Relaxed structures from a DFT study of Ru on Al's site in Al2O3 (R-3c)

They can include metastable forms and reference structures, such as a clean host or a free molecule. Learned potentials proposed many of the starting structures, and made any amorphous part.

A periodic cell (Al31O48Ru, charge -5), relaxed in HSE06:
80
Lattice="-4.7595 -8.2436 0 -9.5189 0 0 -4.7595 -2.7479 -8.6638" pbc="T T T"
Al -7.185 -4.15 -8.495
Al -14.263 -8.171 -8.44
Al -9.525 -8.218 -8.43
Al -11.97 -4.093 -8.307
O -6.483 -5.662 -7.808
O -8.472 -9.419 -7.659
O -10.916 -5.595 -7.652
O -6.625 -2.614 -7.678
O -13.389 -9.557 -7.619
O -11.17 -8.352 -7.583
O -15.859 -8.311 -7.604
O -13.527 -6.737 -7.566
O -8.812 -6.747 -7.612
O -8.834 -4.215 -7.632
O -11.096 -2.543 -7.648
Ru -4.7 -3.422 -7.386
Al -7.152 -6.894 -6.778
Al -9.508 -2.694 -6.768
Al -11.899 -6.9 -6.682
O -12.589 -4.257 -6.668
Al -11.821 -9.663 -6.265
Al -16.736 -9.624 -6.291
Al -9.52 -5.502 -6.325
Al -14.188 -5.449 -6.192
O -14.996 -9.732 -5.453
O -7.91 -8.071 -5.486
O -15.214 -6.84 -5.457
O -10.236 -4.027 -5.458
O -8.058 -2.79 -5.471
O -12.623 -8.216 -5.422
O -10.413 -6.867 -5.439
O -7.885 -5.581 -5.442
O -10.318 -9.663 -5.321
O -12.629 -5.846 -5.242
O -5.501 -4.081 -5.236
O -12.72 -2.478 -5.134
Al -12.011 -4.108 -4.895
Al -9.533 -8.235 -4.588
Al -7.143 -4.121 -4.564
Al -14.285 -8.263 -4.435
Al -7.152 -6.859 -4.155
Al -4.772 -2.705 -4.226
Al -9.547 -2.754 -4.128
Al -11.923 -6.895 -4.004
O -6.338 -8.255 -3.423
O -13.575 -6.977 -3.284
O -8.8 -6.94 -3.287
O -8.597 -4.129 -3.28
O -3.844 -4.139 -3.311
O -11.137 -2.889 -3.263
O -8.756 -1.344 -3.335
O -10.969 -8.221 -3.243
O -11.141 -5.414 -3.235
O -6.45 -5.413 -3.22
O -6.428 -2.851 -3.229
O -4.096 -1.202 -3.236
Al -2.394 -1.348 -2.551
Al -4.746 -5.552 -2.456
Al -9.526 -5.478 -2.419
Al -7.195 -1.352 -2.414
Al -11.908 -4.093 -2.058
Al -9.552 -8.246 -1.946
Al -7.137 -4.087 -1.942
O -10.61 -1.432 -1.278
O -12.47 -8.205 -1.245
O -12.81 -5.447 -1.153
O -3.216 -2.628 -1.208
O -7.924 -8.31 -1.143
O -10.21 -6.72 -1.11
O -5.512 -6.744 -1.05
O -8.051 -5.458 -1.091
O -5.497 -4.255 -1.118
O -10.226 -4.219 -1.12
O -7.885 -2.621 -1.092
O -5.707 -1.367 -1.089
Al -14.202 -8.361 -0.92
Al -4.793 -2.748 -0.296
Al -7.205 -6.863 -0.243
Al -11.85 -6.78 -0.247
Al -9.627 -2.67 -0.158

A periodic cell (Al31O48Ru, charge +3, net moment 2 μB), relaxed in DD-RSH-CAM:
80
Lattice="-4.7595 -8.2436 0 -9.5189 0 0 -4.7595 -2.7479 -8.6638" pbc="T T T"
Al -9.561 -8.209 -8.451
Al -7.191 -4.268 -8.517
Al -11.832 -4.108 -8.468
Al -14.29 -8.235 -8.435
O -13.314 -9.626 -7.597
O -8.626 -9.626 -7.571
O -15.937 -8.358 -7.588
O -11.189 -8.393 -7.56
O -8.805 -6.765 -7.589
O -13.544 -6.743 -7.588
O -10.965 -5.483 -7.593
O -6.193 -5.512 -7.583
O -8.775 -4.253 -7.601
O -13.499 -4.206 -7.558
O -6.321 -2.786 -7.645
O -11.164 -2.61 -7.58
Al -9.489 -2.775 -6.762
Al -7.165 -6.868 -6.741
Al -11.877 -6.826 -6.742
Ru -4.685 -2.761 -6.626
Al -16.52 -9.55 -6.256
Al -9.512 -5.498 -6.259
Al -12.004 -9.469 -6.203
Al -14.282 -5.615 -6.246
O -7.974 -2.748 -5.508
O -14.941 -9.731 -5.408
O -10.282 -9.733 -5.415
O -12.66 -8.064 -5.384
O -7.866 -8.149 -5.429
O -15.217 -6.898 -5.403
O -10.448 -6.866 -5.423
O -12.628 -5.587 -5.428
O -7.859 -5.615 -5.426
O -10.221 -3.995 -5.423
O -5.447 -4.042 -5.404
O -12.774 -2.707 -5.414
Al -9.499 -8.191 -4.555
Al -7.182 -4.134 -4.558
Al -14.288 -8.232 -4.521
Al -11.851 -4.168 -4.548
Al -11.905 -6.872 -4.075
Al -7.131 -6.864 -4.088
Al -9.539 -2.736 -4.081
Al -4.776 -2.748 -3.887
O -10.967 -8.248 -3.262
O -8.781 -6.982 -3.253
O -11.176 -5.385 -3.251
O -6.413 -5.37 -3.256
O -8.598 -4.102 -3.273
O -11.187 -2.862 -3.267
O -4.027 -1.252 -3.251
O -6.214 -8.243 -3.239
O -13.561 -6.981 -3.223
O -3.833 -4.13 -3.245
O -6.432 -2.857 -3.241
O -8.793 -1.26 -3.248
Al -9.519 -5.491 -2.432
Al -4.769 -5.505 -2.415
Al -7.156 -1.353 -2.412
Al -2.37 -1.368 -2.438
Al -14.281 -8.246 -1.909
Al -9.514 -8.242 -1.922
Al -11.908 -4.147 -1.921
Al -7.151 -4.098 -1.928
O -12.624 -8.352 -1.067
O -7.856 -8.37 -1.075
O -10.226 -6.755 -1.09
O -12.848 -5.517 -1.073
O -8.091 -5.455 -1.107
O -10.262 -4.252 -1.095
O -5.505 -4.25 -1.088
O -3.129 -2.664 -1.112
O -7.874 -2.619 -1.075
O -10.442 -1.388 -1.059
O -5.679 -1.378 -1.095
O -5.525 -6.793 -1.021
Al -11.858 -6.865 -0.293
Al -7.222 -6.804 -0.331
Al -9.524 -2.798 -0.288
Al -4.781 -2.765 -0.243

A periodic cell (Al31O48Ru, charge +2, net moment 3 μB), relaxed in DD-RSH-CAM:
80
Lattice="-4.7595 -8.2436 0 -9.5189 0 0 -4.7595 -2.7479 -8.6638" pbc="T T T"
Al -9.555 -8.199 -8.465
Al -7.156 -4.178 -8.465
Al -11.838 -4.113 -8.465
Al -14.276 -8.245 -8.432
O -13.344 -9.627 -7.588
O -8.622 -9.606 -7.582
O -15.938 -8.359 -7.589
O -11.179 -8.374 -7.577
O -8.799 -6.758 -7.59
O -13.546 -6.746 -7.589
O -10.969 -5.488 -7.59
O -6.192 -5.499 -7.578
O -13.521 -4.216 -7.581
O -8.781 -4.242 -7.589
O -6.404 -2.665 -7.583
O -11.177 -2.615 -7.578
Al -11.881 -6.855 -6.745
Al -7.158 -6.865 -6.745
Al -9.51 -2.771 -6.744
Ru -4.755 -2.752 -6.682
Al -16.563 -9.571 -6.254
Al -11.984 -9.563 -6.253
Al -14.28 -5.6 -6.254
Al -9.517 -5.497 -6.26
O -14.974 -9.733 -5.41
O -10.28 -9.734 -5.406
O -12.64 -8.108 -5.41
O -7.871 -8.146 -5.428
O -15.214 -6.896 -5.41
O -10.446 -6.87 -5.421
O -12.632 -5.601 -5.427
O -7.863 -5.617 -5.421
O -10.242 -4.007 -5.422
O -5.468 -4.04 -5.407
O -12.803 -2.718 -5.408
O -8.047 -2.748 -5.428
Al -9.498 -8.198 -4.552
Al -11.865 -4.162 -4.552
Al -7.187 -4.132 -4.552
Al -14.276 -8.245 -4.544
Al -11.899 -6.88 -4.088
Al -7.127 -6.869 -4.088
Al -9.523 -2.742 -4.088
Al -4.758 -2.749 -3.935
O -10.962 -8.253 -3.262
O -8.778 -6.984 -3.252
O -11.174 -5.39 -3.251
O -6.408 -5.371 -3.262
O -8.598 -4.115 -3.251
O -11.179 -2.866 -3.262
O -6.21 -8.245 -3.245
O -13.549 -6.985 -3.244
O -3.831 -4.132 -3.246
O -6.418 -2.86 -3.245
O -8.79 -1.258 -3.245
O -4.022 -1.255 -3.246
Al -9.517 -5.497 -2.421
Al -4.763 -5.512 -2.415
Al -7.147 -1.363 -2.415
Al -2.362 -1.373 -2.415
Al -14.276 -8.245 -1.919
Al -9.506 -8.242 -1.92
Al -11.9 -4.134 -1.92
Al -7.145 -4.114 -1.921
O -12.62 -8.351 -1.074
O -7.852 -8.365 -1.076
O -10.227 -6.759 -1.092
O -5.495 -6.76 -1.074
O -12.83 -5.506 -1.076
O -8.07 -5.483 -1.091
O -10.252 -4.254 -1.091
O -5.49 -4.232 -1.093
O -7.868 -2.624 -1.076
O -3.108 -2.645 -1.093
O -10.435 -1.383 -1.074
O -5.673 -1.374 -1.093
Al -11.86 -6.865 -0.287
Al -7.161 -6.844 -0.286
Al -9.529 -2.784 -0.287
Al -4.757 -2.749 -0.241

A periodic cell (Al31O48Ru, charge +1, net moment 2 μB), relaxed in DD-RSH-CAM:
80
Lattice="-4.7595 -8.2436 0 -9.5189 0 0 -4.7595 -2.7479 -8.6638" pbc="T T T"
Al -7.157 -4.157 -8.451
Al -11.86 -4.12 -8.454
Al -14.273 -8.246 -8.429
Al -9.534 -8.214 -8.445
O -13.357 -9.62 -7.584
O -8.567 -9.55 -7.603
O -11.172 -8.369 -7.576
O -15.918 -8.344 -7.584
O -13.545 -6.762 -7.585
O -8.792 -6.748 -7.587
O -10.969 -5.495 -7.588
O -6.201 -5.496 -7.579
O -13.516 -4.276 -7.608
O -8.792 -4.239 -7.588
O -11.175 -2.625 -7.579
O -6.459 -2.648 -7.614
Al -11.885 -6.865 -6.745
Al -7.147 -6.862 -6.743
Al -9.516 -2.761 -6.744
Ru -4.753 -2.764 -6.685
Al -16.597 -9.578 -6.271
Al -11.953 -9.588 -6.265
Al -14.273 -5.565 -6.259
Al -9.517 -5.496 -6.262
O -14.987 -9.732 -5.414
O -10.271 -9.72 -5.389
O -12.632 -8.12 -5.414
O -7.865 -8.135 -5.421
O -15.207 -6.886 -5.411
O -10.444 -6.869 -5.419
O -12.626 -5.607 -5.42
O -7.866 -5.615 -5.417
O -5.486 -4.057 -5.38
O -10.245 -4.008 -5.419
O -12.793 -2.717 -5.393
O -8.055 -2.747 -5.421
Al -14.275 -8.245 -4.558
Al -9.503 -8.209 -4.558
Al -11.875 -4.15 -4.556
Al -7.173 -4.131 -4.557
Al -11.898 -6.877 -4.091
Al -7.13 -6.869 -4.091
Al -9.521 -2.744 -4.092
Al -4.762 -2.752 -3.978
O -10.968 -8.249 -3.254
O -8.785 -6.983 -3.253
O -11.171 -5.386 -3.254
O -6.411 -5.379 -3.25
O -8.596 -4.12 -3.254
O -11.174 -2.864 -3.255
O -6.21 -8.245 -3.249
O -13.548 -6.985 -3.248
O -3.829 -4.127 -3.243
O -6.415 -2.863 -3.241
O -8.791 -1.259 -3.25
O -4.028 -1.257 -3.246
Al -9.517 -5.498 -2.414
Al -4.757 -5.508 -2.408
Al -7.147 -1.37 -2.411
Al -2.37 -1.371 -2.411
Al -14.277 -8.246 -1.922
Al -9.516 -8.242 -1.922
Al -11.896 -4.126 -1.922
Al -7.14 -4.124 -1.922
O -12.623 -8.357 -1.079
O -7.866 -8.364 -1.091
O -10.24 -6.757 -1.089
O -5.485 -6.76 -1.081
O -12.821 -5.495 -1.09
O -8.066 -5.495 -1.088
O -10.245 -4.245 -1.091
O -5.487 -4.236 -1.087
O -7.864 -2.637 -1.09
O -3.108 -2.64 -1.088
O -10.44 -1.381 -1.082
O -5.679 -1.377 -1.089
Al -11.884 -6.862 -0.263
Al -7.147 -6.866 -0.268
Al -9.519 -2.769 -0.27
Al -4.758 -2.751 -0.239

A periodic cell (Al31O48Ru, net moment 1 μB), relaxed in DD-RSH-CAM:
80
Lattice="-4.7595 -8.2436 0 -9.5189 0 0 -4.7595 -2.7479 -8.6638" pbc="T T T"
Al -14.272 -8.243 -8.416
Al -9.52 -8.22 -8.429
Al -11.869 -4.125 -8.43
Al -7.148 -4.139 -8.429
O -13.371 -9.608 -7.574
O -8.525 -9.515 -7.621
O -11.164 -8.36 -7.571
O -15.903 -8.337 -7.574
O -13.54 -6.78 -7.575
O -8.782 -6.742 -7.579
O -10.959 -5.504 -7.579
O -6.204 -5.493 -7.571
O -13.486 -4.34 -7.62
O -8.796 -4.236 -7.578
O -11.168 -2.629 -7.572
O -6.522 -2.63 -7.619
Al -11.889 -6.87 -6.735
Al -7.132 -6.865 -6.734
Al -9.516 -2.749 -6.734
Ru -4.751 -2.75 -6.696
Al -16.632 -9.597 -6.264
Al -11.919 -9.608 -6.262
Al -14.266 -5.52 -6.263
Al -9.513 -5.495 -6.255
O -14.993 -9.73 -5.406
O -10.283 -9.691 -5.353
O -12.625 -8.125 -5.405
O -7.86 -8.129 -5.408
O -15.198 -6.875 -5.405
O -10.438 -6.865 -5.408
O -12.619 -5.612 -5.407
O -7.863 -5.613 -5.408
O -5.494 -4.065 -5.353
O -10.237 -4.01 -5.408
O -12.762 -2.729 -5.355
O -8.059 -2.747 -5.407
Al -14.272 -8.243 -4.562
Al -9.506 -8.219 -4.554
Al -11.875 -4.139 -4.554
Al -7.157 -4.128 -4.554
Al -11.895 -6.873 -4.086
Al -7.128 -6.868 -4.087
Al -9.516 -2.743 -4.087
Al -4.754 -2.747 -4.023
O -10.97 -8.238 -3.232
O -6.207 -8.242 -3.243
O -13.544 -6.983 -3.242
O -8.785 -6.979 -3.248
O -11.162 -5.38 -3.248
O -6.408 -5.385 -3.232
O -8.59 -4.123 -3.249
O -3.824 -4.12 -3.233
O -11.159 -2.859 -3.232
O -6.407 -2.864 -3.232
O -8.786 -1.256 -3.243
O -4.028 -1.255 -3.233
Al -9.512 -5.495 -2.401
Al -4.747 -5.5 -2.399
Al -7.14 -1.376 -2.399
Al -2.372 -1.366 -2.399
Al -14.272 -8.243 -1.914
Al -9.52 -8.241 -1.918
Al -11.887 -4.115 -1.919
Al -7.13 -4.128 -1.919
O -12.621 -8.36 -1.074
O -7.873 -8.358 -1.097
O -10.243 -6.753 -1.082
O -5.479 -6.757 -1.073
O -12.81 -5.483 -1.098
O -8.06 -5.499 -1.082
O -10.235 -4.237 -1.082
O -5.478 -4.235 -1.076
O -7.854 -2.646 -1.098
O -3.103 -2.633 -1.076
O -10.438 -1.372 -1.073
O -5.677 -1.376 -1.076
Al -11.891 -6.855 -0.246
Al -7.145 -6.874 -0.246
Al -9.501 -2.756 -0.246
Al -4.753 -2.747 -0.229

A periodic cell (Al31O48Ru, charge -1), relaxed in DD-RSH-CAM:
80
Lattice="-4.7595 -8.2436 0 -9.5189 0 0 -4.7595 -2.7479 -8.6638" pbc="T T T"
Al -14.278 -8.243 -8.411
Al -9.519 -8.234 -8.418
Al -11.89 -4.125 -8.418
Al -7.146 -4.126 -8.418
O -13.39 -9.601 -7.572
O -8.499 -9.487 -7.637
O -11.168 -8.353 -7.571
O -15.897 -8.331 -7.572
O -13.546 -6.795 -7.573
O -8.785 -6.739 -7.576
O -10.964 -5.508 -7.576
O -6.217 -5.495 -7.571
O -13.484 -4.382 -7.636
O -8.805 -4.236 -7.575
O -11.169 -2.634 -7.572
O -6.571 -2.615 -7.637
Al -11.904 -6.875 -6.731
Al -7.13 -6.872 -6.731
Al -9.52 -2.739 -6.731
Ru -4.759 -2.748 -6.655
Al -16.675 -9.621 -6.267
Al -11.886 -9.63 -6.267
Al -14.273 -5.479 -6.267
Al -9.518 -5.495 -6.255
O -15.001 -9.731 -5.405
O -12.63 -8.128 -5.405
O -7.868 -8.128 -5.403
O -15.203 -6.874 -5.405
O -10.444 -6.859 -5.402
O -12.622 -5.612 -5.403
O -7.874 -5.618 -5.402
O -10.237 -4.013 -5.403
O -8.066 -2.75 -5.403
O -10.317 -9.653 -5.305
O -5.518 -4.109 -5.305
O -12.718 -2.725 -5.305
Al -14.278 -8.244 -4.571
Al -9.517 -8.22 -4.548
Al -11.878 -4.135 -4.548
Al -7.16 -4.133 -4.548
Al -11.903 -6.873 -4.088
Al -7.133 -6.873 -4.088
Al -9.519 -2.741 -4.088
Al -4.759 -2.748 -4.093
O -10.984 -8.225 -3.212
O -6.213 -8.245 -3.242
O -13.552 -6.982 -3.242
O -8.794 -6.976 -3.248
O -11.164 -5.38 -3.248
O -6.422 -5.398 -3.213
O -8.597 -4.128 -3.249
O -3.827 -4.116 -3.229
O -11.148 -2.86 -3.212
O -6.41 -2.87 -3.228
O -8.79 -1.256 -3.242
O -4.039 -1.255 -3.229
Al -9.518 -5.495 -2.395
Al -4.749 -5.494 -2.398
Al -7.141 -1.383 -2.398
Al -2.385 -1.367 -2.397
Al -14.278 -8.243 -1.904
Al -9.531 -8.246 -1.92
Al -11.893 -4.109 -1.92
Al -7.13 -4.132 -1.92
O -12.625 -8.364 -1.074
O -7.889 -8.356 -1.11
O -10.251 -6.752 -1.081
O -5.483 -6.755 -1.075
O -12.81 -5.477 -1.11
O -8.065 -5.502 -1.081
O -10.239 -4.236 -1.08
O -5.481 -4.236 -1.071
O -7.857 -2.655 -1.11
O -3.11 -2.631 -1.071
O -10.447 -1.371 -1.074
O -5.685 -1.378 -1.071
Al -11.903 -6.851 -0.237
Al -7.153 -6.883 -0.238
Al -9.499 -2.753 -0.237
Al -4.759 -2.748 -0.224

A periodic cell (Al31O48Ru, charge -2, net moment 1 μB), relaxed in DD-RSH-CAM:
80
Lattice="-4.7595 -8.2436 0 -9.5189 0 0 -4.7595 -2.7479 -8.6638" pbc="T T T"
Al -14.259 -8.236 -8.407
Al -9.51 -8.227 -8.416
Al -11.894 -4.113 -8.417
Al -7.143 -4.128 -8.417
O -8.405 -9.357 -7.673
O -13.467 -4.424 -7.663
O -6.627 -2.614 -7.665
O -13.398 -9.596 -7.571
O -15.842 -8.303 -7.573
O -11.166 -8.348 -7.576
O -13.536 -6.802 -7.58
O -8.779 -6.717 -7.576
O -10.962 -5.505 -7.577
O -6.219 -5.49 -7.562
O -8.81 -4.229 -7.578
O -11.162 -2.63 -7.579
Al -11.915 -6.874 -6.734
Al -7.115 -6.884 -6.729
Ru -4.773 -2.761 -6.692
Al -9.521 -2.729 -6.732
Al -16.716 -9.642 -6.282
Al -11.861 -9.649 -6.275
Al -9.517 -5.497 -6.257
Al -14.287 -5.412 -6.246
O -15.004 -9.735 -5.406
O -12.632 -8.13 -5.409
O -7.869 -8.129 -5.399
O -15.209 -6.882 -5.401
O -10.445 -6.861 -5.405
O -12.617 -5.613 -5.405
O -7.885 -5.624 -5.391
O -10.233 -4.016 -5.404
O -8.067 -2.756 -5.4
O -10.345 -9.641 -5.277
O -12.691 -2.735 -5.285
O -5.54 -4.237 -5.126
Al -14.282 -8.243 -4.583
Al -9.521 -8.233 -4.552
Al -11.876 -4.135 -4.549
Al -7.183 -4.144 -4.523
Al -4.776 -2.78 -4.16
Al -11.906 -6.875 -4.096
Al -7.133 -6.877 -4.084
Al -9.522 -2.736 -4.093
O -8.802 -6.98 -3.252
O -11.155 -5.382 -3.261
O -6.212 -8.252 -3.241
O -10.993 -8.219 -3.204
O -13.555 -6.981 -3.248
O -8.608 -4.131 -3.249
O -3.811 -4.11 -3.219
O -11.137 -2.857 -3.203
O -6.42 -2.874 -3.215
O -8.791 -1.255 -3.243
O -4.049 -1.263 -3.238
O -6.456 -5.438 -3.141
Al -9.522 -5.498 -2.395
Al -4.746 -5.488 -2.405
Al -7.143 -1.39 -2.399
Al -2.396 -1.366 -2.405
Al -14.277 -8.243 -1.898
Al -9.536 -8.249 -1.934
Al -11.893 -4.097 -1.932
Al -7.124 -4.137 -1.913
O -12.621 -8.357 -1.077
O -7.897 -8.353 -1.134
O -5.472 -6.756 -1.065
O -10.246 -6.749 -1.092
O -12.797 -5.462 -1.15
O -8.072 -5.501 -1.072
O -10.238 -4.231 -1.089
O -5.475 -4.231 -1.063
O -7.855 -2.661 -1.123
O -3.11 -2.623 -1.069
O -10.449 -1.373 -1.075
O -5.686 -1.375 -1.07
Al -7.155 -6.888 -0.243
Al -11.889 -6.816 -0.249
Al -9.49 -2.762 -0.231
Al -4.758 -2.74 -0.22

A periodic cell (Al31O48Ru, charge -3), relaxed in DD-RSH-CAM:
80
Lattice="-4.7595 -8.2436 0 -9.5189 0 0 -4.7595 -2.7479 -8.6638" pbc="T T T"
Al -9.498 -8.27 -8.502
Al -14.276 -8.222 -8.396
Al -11.912 -4.117 -8.439
Al -7.15 -4.121 -8.425
O -6.646 -2.593 -7.664
O -13.424 -9.578 -7.557
O -8.476 -9.474 -7.623
O -15.884 -8.338 -7.572
O -11.181 -8.32 -7.605
O -13.541 -6.771 -7.567
O -8.787 -6.731 -7.594
O -10.964 -5.491 -7.602
O -6.238 -5.515 -7.599
O -13.501 -4.355 -7.643
O -8.816 -4.219 -7.58
O -11.177 -2.649 -7.581
Al -11.905 -6.843 -6.752
Al -7.11 -6.885 -6.742
Al -9.542 -2.718 -6.728
Ru -4.948 -2.847 -6.556
Al -16.728 -9.636 -6.278
Al -11.908 -9.576 -6.313
Al -9.489 -5.481 -6.269
Al -14.265 -5.36 -6.144
O -15.035 -9.742 -5.418
O -12.646 -8.098 -5.42
O -7.888 -8.111 -5.406
O -15.225 -6.929 -5.439
O -10.426 -6.837 -5.42
O -12.551 -5.591 -5.409
O -7.81 -5.554 -5.433
O -10.217 -4.014 -5.406
O -8.097 -2.702 -5.428
O -10.374 -9.567 -5.349
O -12.748 -2.761 -5.316
Al -6.815 -3.963 -5.038
Al -14.307 -8.258 -4.589
Al -9.532 -8.219 -4.571
O -5.259 -4.709 -4.507
Al -11.827 -4.107 -4.51
Al -11.902 -6.86 -4.103
Al -7.158 -6.839 -4.074
Al -9.455 -2.779 -4.065
Al -4.706 -2.805 -4.087
O -6.209 -8.264 -3.258
O -13.563 -6.959 -3.266
O -8.841 -6.989 -3.269
O -6.408 -2.872 -3.293
O -4.04 -1.262 -3.256
O -8.776 -1.243 -3.262
O -11.002 -8.223 -3.224
O -11.147 -5.39 -3.244
O -8.667 -4.123 -3.162
O -11.092 -2.835 -3.214
O -3.658 -4.006 -3.115
O -6.598 -5.637 -2.912
Al -4.835 -5.375 -2.715
Al -9.528 -5.5 -2.38
Al -7.14 -1.398 -2.422
Al -2.371 -1.367 -2.412
Al -7.191 -4.168 -2.01
Al -14.281 -8.206 -1.899
Al -9.543 -8.239 -1.945
Al -11.881 -4.11 -1.859
O -12.619 -8.359 -1.09
O -7.902 -8.341 -1.146
O -10.27 -6.767 -1.088
O -12.788 -5.479 -1.093
O -5.479 -4.22 -1.142
O -7.856 -2.648 -1.121
O -3.103 -2.597 -1.054
O -10.445 -1.364 -1.073
O -5.684 -1.378 -1.097
O -5.466 -6.816 -0.991
O -8.137 -5.495 -1.02
O -10.262 -4.229 -1.038
Al -7.151 -6.866 -0.282
Al -11.911 -6.838 -0.231
Al -9.5 -2.751 -0.193
Al -4.775 -2.763 -0.249

A periodic cell (Al31O48Ru, charge -4, net moment 1 μB), relaxed in DD-RSH-CAM:
80
Lattice="-4.7595 -8.2436 0 -9.5189 0 0 -4.7595 -2.7479 -8.6638" pbc="T T T"
Al -7.265 -4.138 -8.549
Al -14.266 -8.158 -8.432
Al -9.508 -8.229 -8.429
Al -11.888 -4.108 -8.333
O -8.453 -9.462 -7.674
O -6.379 -5.514 -7.705
O -6.675 -2.621 -7.692
O -13.401 -9.537 -7.612
O -11.161 -8.363 -7.576
O -15.867 -8.273 -7.617
O -13.539 -6.69 -7.562
O -8.774 -6.746 -7.622
O -10.902 -5.604 -7.639
O -8.85 -4.222 -7.63
O -11.097 -2.542 -7.633
Ru -4.803 -3.388 -7.348
Al -7.124 -6.851 -6.772
O -12.665 -4.271 -6.763
Al -9.507 -2.685 -6.762
Al -11.883 -6.914 -6.681
Al -11.837 -9.656 -6.252
Al -16.724 -9.602 -6.282
Al -9.511 -5.507 -6.322
Al -14.165 -5.489 -6.166
O -7.902 -8.071 -5.489
O -15.208 -6.845 -5.454
O -10.252 -4.027 -5.471
O -8.061 -2.793 -5.469
O -14.992 -9.734 -5.45
O -12.618 -8.197 -5.427
O -10.404 -6.877 -5.441
O -7.883 -5.586 -5.438
O -10.321 -9.68 -5.317
O -12.591 -5.822 -5.257
O -5.495 -4.119 -5.24
O -12.724 -2.501 -5.171
Al -12.012 -4.104 -4.964
Al -9.53 -8.242 -4.591
Al -7.145 -4.129 -4.558
Al -14.276 -8.265 -4.425
Al -7.156 -6.865 -4.152
Al -4.767 -2.718 -4.226
Al -9.549 -2.757 -4.123
Al -11.91 -6.881 -4.003
O -6.329 -8.252 -3.428
O -13.559 -6.968 -3.296
O -8.805 -6.952 -3.286
O -8.601 -4.131 -3.273
O -3.843 -4.137 -3.31
O -11.136 -2.877 -3.255
O -8.752 -1.346 -3.34
O -10.977 -8.225 -3.228
O -11.134 -5.418 -3.218
O -6.453 -5.418 -3.215
O -6.433 -2.865 -3.23
O -4.087 -1.212 -3.244
Al -2.379 -1.342 -2.574
Al -4.745 -5.552 -2.461
Al -9.525 -5.488 -2.419
Al -7.199 -1.358 -2.421
Al -11.915 -4.102 -2.084
Al -9.556 -8.25 -1.955
Al -7.135 -4.097 -1.945
O -10.627 -1.417 -1.261
O -12.483 -8.26 -1.167
O -12.818 -5.461 -1.159
O -3.201 -2.642 -1.169
O -7.941 -8.312 -1.148
O -10.213 -6.719 -1.107
O -8.063 -5.45 -1.081
O -5.5 -4.261 -1.111
O -10.237 -4.206 -1.103
O -7.887 -2.614 -1.082
O -5.703 -1.384 -1.087
O -5.516 -6.744 -1.036
Al -14.23 -8.345 -0.918
Al -4.793 -2.776 -0.295
Al -7.223 -6.856 -0.236
Al -11.837 -6.773 -0.249
Al -9.617 -2.685 -0.232

A periodic cell (Al31O48Ru, charge -5), relaxed in DD-RSH-CAM:
80
Lattice="-4.7595 -8.2436 0 -9.5189 0 0 -4.7595 -2.7479 -8.6638" pbc="T T T"
Al -7.216 -4.154 -8.511
Al -14.257 -8.173 -8.439
Al -9.523 -8.218 -8.435
Al -11.968 -4.091 -8.296
O -6.5 -5.651 -7.819
O -8.456 -9.407 -7.673
O -6.632 -2.632 -7.687
O -13.389 -9.561 -7.623
O -11.165 -8.368 -7.577
O -15.853 -8.302 -7.614
O -13.524 -6.742 -7.561
O -8.817 -6.746 -7.615
O -10.919 -5.599 -7.648
O -8.845 -4.219 -7.633
O -11.1 -2.535 -7.645
Ru -4.707 -3.439 -7.35
Al -7.151 -6.889 -6.789
Al -9.511 -2.69 -6.768
Al -11.895 -6.918 -6.678
O -12.583 -4.251 -6.665
Al -11.817 -9.671 -6.261
Al -16.737 -9.619 -6.294
Al -9.52 -5.502 -6.327
Al -14.178 -5.465 -6.172
O -14.99 -9.737 -5.455
O -7.908 -8.069 -5.493
O -15.219 -6.838 -5.463
O -10.238 -4.024 -5.458
O -8.055 -2.793 -5.475
O -12.616 -8.217 -5.426
O -10.409 -6.873 -5.442
O -7.885 -5.581 -5.443
O -10.315 -9.666 -5.313
O -12.611 -5.849 -5.248
O -5.494 -4.081 -5.221
O -12.718 -2.477 -5.136
Al -12.012 -4.105 -4.931
Al -9.533 -8.233 -4.586
Al -7.141 -4.123 -4.561
Al -14.279 -8.267 -4.429
Al -7.152 -6.86 -4.164
Al -4.768 -2.703 -4.222
Al -9.545 -2.755 -4.126
Al -11.917 -6.888 -4.001
O -6.337 -8.254 -3.437
O -13.572 -6.966 -3.304
O -8.802 -6.941 -3.294
O -8.594 -4.131 -3.281
O -3.834 -4.138 -3.316
O -8.751 -1.345 -3.346
O -10.97 -8.219 -3.237
O -11.134 -5.414 -3.228
O -6.449 -5.415 -3.218
O -11.128 -2.873 -3.248
O -6.431 -2.855 -3.226
O -4.091 -1.195 -3.24
Al -4.74 -5.551 -2.462
Al -2.386 -1.335 -2.549
Al -9.524 -5.48 -2.419
Al -7.202 -1.354 -2.408
Al -11.91 -4.089 -2.073
Al -9.554 -8.247 -1.95
Al -7.141 -4.087 -1.942
O -10.622 -1.405 -1.255
O -12.483 -8.207 -1.235
O -12.813 -5.445 -1.167
O -3.225 -2.624 -1.207
O -7.935 -8.308 -1.147
O -10.209 -6.717 -1.113
O -8.051 -5.463 -1.09
O -5.503 -4.259 -1.118
O -10.222 -4.219 -1.117
O -7.887 -2.618 -1.095
O -5.709 -1.368 -1.095
O -5.505 -6.748 -1.036
Al -14.202 -8.354 -0.875
Al -11.845 -6.771 -0.253
Al -4.805 -2.752 -0.299
Al -7.207 -6.872 -0.237
Al -9.644 -2.681 -0.152
